Tetragonal CrPt6Ga from first principles

CrPt6Ga was built from CrPt6In (P4/mmm) by replacing In by Ga.

Method
PBEsol: plane-wave DFT (VASP), gave the structure
MACE-MPA-0: machine-learned potential, relaxed for itself
r2SCAN: meta-GGA DFT (VASP), relaxed for itself

Computing times, on virtual CPUs of a shared Intel Xeon server
Method | k-points | One run
PBEsol (VASP) | 10×10×5 | not given
OFR2 (VASP) | 10×10×5 | not given
r2SCAN (VASP) | 10×10×5 | not given
MACE-MPA-0 | n/a | under 1 s on 1 CPU
PBEsol+DMFT (w2dynamics) | 10×10×6 | 6.9 min on 8 CPUs
One run is the wall time to compute the 8-atom cell from scratch, at fixed geometry with those k-points, plus any analysis of its bands, orbitals and charges, which differs between methods. DMFT's k-points and times are for primitive cells, which can have fewer atoms, and one run covers its bands and all the iterations of its loop.

The anisotropy is the energy with the spins across an axis, as a mean over such directions, less that with them along it. Here that axis is the crystal's main axis of symmetry. It is the spin-orbit part alone, with no dipolar or shape energy, for a perfectly ordered crystal at 0 K, from the magnetic force theorem on a finer k-mesh than the one listed (in the first method, 17×17×8). In tests on 17 metals, PBEsol gave the measured sign for 16, but came within a factor of two for only 10. Bulk CrPt6Ga was computed with parallel spins. At its relaxed geometry under PBEsol, one antiparallel start ends about 105 meV per magnetic atom higher, and no other order was tried.

Structure
The crystal is tetragonal (P4/mmm). Its primitive cell in POSCAR format:
CrPt6Ga
1.0
3.8745 0 0
0 3.8745 0
0 0 7.7558
Cr Ga Pt
1 1 6
Direct
0 0 0
0 0 0.5
0.5 0.5 0
0.5 0.5 0.5
0 0.5 0.2457
0 0.5 0.7543
0.5 0 0.2457
0.5 0 0.7543

Properties
Property | Method and value
Formation energy (eV/atom) | PBEsol gives −0.333, MACE-MPA-0 gives −0.346, r2SCAN gives −0.390
Spin moment per atom (μB) | PBEsol gives 0.31, r2SCAN gives 0.37
Volume per atom (Å³) | PBEsol gives 14.55, MACE-MPA-0 gives 15.21, r2SCAN gives 14.92
Magnetocrystalline anisotropy (positive for an easy axis), in meV/atom | PBEsol gives −0.121

It has no band gap in PBEsol, and the states at the Fermi level are mainly Pt d and Cr d. Dynamical mean-field theory (PBEsol+DMFT in w2dynamics; U = 4.5 eV and J = 0.7 eV on Cr d) describes the paramagnet at 600 K. Such results depend on U and J. The paramagnet is a bad metal, in which d electrons of Cr scatter too strongly to form quasiparticles, so it has no mass enhancement. It has unscreened d moments of up to 3.3 μB.

Stability
At 0 K, MACE-MPA-0 finds no imaginary vibration in a supercell of 32 atoms.